Computed properties of Mn2FeGa3 (P4/mmm)

Mn2FeGa3 was modelled from Mn2FeAl3 (P4/mmm) by replacing Al by Ga.

How was it computed?
We optimised the atoms and lattice with plane-wave PBEsol in VASP, keeping the symmetry.

Computing times, on virtual CPUs of a shared AMD EPYC server
Method | k-points | One run
PBEsol (VASP) | 10×10×2 | not given
PBEsol+DMFT (w2dynamics) | 14×14×4 | 8.9 min on 8 CPUs
One run is the wall time to compute the 12-atom cell from scratch, at fixed geometry with those k-points, plus any analysis of its bands, orbitals and charges, which differs between methods. DMFT's k-points and times are for primitive cells, which can have fewer atoms, and one run covers its bands and all the iterations of its loop.

The cell's proportions changed by 27% as it relaxed. The formation energy's elemental references include antiferromagnetic fcc Mn. The density of states is a broadened average over interpolated bands, and can be 20% or more from the value at the Fermi level itself. Bulk Mn2FeGa3 was computed with one antiparallel order, which can lower its symmetry. At its relaxed geometry under PBEsol, the parallel order ends within 15 meV per magnetic atom, so the true order is left open.

What does the calculation predict?
Property | PBEsol
Formation energy (eV/atom) | −0.140
Spin moment per atom (μB) | 0.34
Volume per atom (Å³) | 12.62
Density of states within 0.4 eV of E_F (states/eV per atom) | 0.69

It has no band gap in PBEsol, and the states at the Fermi level are mainly Fe d and Mn d. The machine-learned potential SevenNet-l3i5 has no result, as it relaxes the crystal to another structure. Dynamical mean-field theory (PBEsol+DMFT in w2dynamics; U = 6.6 eV and J = 0.82 eV on Fe d; U = 6 eV and J = 0.76 eV on Mn d) describes the paramagnet at 600 K. Such results depend on U and J. The paramagnet is a bad metal, in which d electrons of Mn scatter too strongly to form quasiparticles, so it has no mass enhancement. It has unscreened d moments of up to 2.5 μB.

Where are the atoms?
Tetragonal, P4/mmm (No. 123), with a = 2.659 Å, c = 21.410 Å
Ga 1c (1/2, 1/2, 0), 2h (1/2, 1/2, 0.1672), 1d (1/2, 1/2, 1/2), 2h (1/2, 1/2, 0.3332)
Mn 2g (0, 0, 0.0836), 2g (0, 0, 0.4164)
Fe 2g (0, 0, 0.2501)